Relaxed structures: InGaPSb

In InGaPSb, a fraction x of the Sb atoms was replaced by As. Every composition used one cell of 8 atoms with 2 of these sites, and the atoms and the lattice relaxed.

InGaPSb (Pmc21), relaxed in r2SCAN (VASP):
{"group": "Pmc2_1", "cell": {"a": 4.253, "b": 7.349, "c": 6.935}, "sites": [["Ga", "2b", 0.5, 0.1421, 0.483], ["In", "2a", 0, 0.3088, 0.0178], ["P", "2b", 0.5, 0.1459, 0.1374], ["Sb", "2a", 0, 0.3166, 0.612]]}

InGaPSb (Pmc21), relaxed in PBEsol (VASP):
{"group": "Pmc2_1", "cell": {"a": 4.236, "b": 7.312, "c": 6.901}, "sites": [["Ga", "2b", 0.5, 0.1425, 0.4827], ["In", "2a", 0, 0.3085, 0.0182], ["P", "2b", 0.5, 0.146, 0.1372], ["Sb", "2a", 0, 0.3171, 0.6121]]}

InGaPSb (Pmc21), relaxed in LDA (SIESTA):
{"group": "Pmc2_1", "cell": {"a": 4.211, "b": 7.269, "c": 6.867}, "sites": [["Ga", "2b", 0.5, 0.1429, 0.4834], ["In", "2a", 0, 0.3096, 0.0174], ["P", "2b", 0.5, 0.147, 0.137], ["Sb", "2a", 0, 0.3171, 0.6124]]}

In2Ga2P2SbAs (Pm), relaxed in PBEsol (VASP):
{"group": "Pm", "cell": {"a": 6.79, "b": 4.15, "c": 7.195, "beta": 90.18}, "sites": [["As", "1a", 0.3911, 0, 0.686], ["Ga", "1b", 0.0124, 0.5, 0.1404], ["Ga", "1b", 0.5101, 0.5, 0.8455], ["In", "1a", 0.0019, 0, 0.6913], ["In", "1a", 0.4748, 0, 0.3239], ["P", "1b", 0.3613, 0.5, 0.1448], ["P", "1b", 0.8625, 0.5, 0.8471], ["Sb", "1a", 0.8854, 0, 0.321]]}

In2Ga2P2SbAs (Pm), relaxed in LDA (SIESTA):
{"group": "Pm", "cell": {"a": 6.757, "b": 4.128, "c": 7.151, "beta": 90.17}, "sites": [["As", "1a", 0.3905, 0, 0.6857], ["Ga", "1b", 0.0118, 0.5, 0.1412], ["Ga", "1b", 0.5098, 0.5, 0.845], ["In", "1a", 0.002, 0, 0.6907], ["In", "1a", 0.476, 0, 0.3242], ["P", "1b", 0.3615, 0.5, 0.1455], ["P", "1b", 0.8627, 0.5, 0.8465], ["Sb", "1a", 0.8852, 0, 0.3211]]}

InGaPAs (Pmc21), relaxed in LDA (SIESTA):
{"group": "Pmc2_1", "cell": {"a": 4.046, "b": 7.016, "c": 6.645}, "sites": [["As", "2a", 0, 0.3189, 0.6118], ["Ga", "2b", 0.5, 0.1552, 0.4949], ["In", "2a", 0, 0.3228, 0.0047], ["P", "2b", 0.5, 0.1505, 0.1389]]}
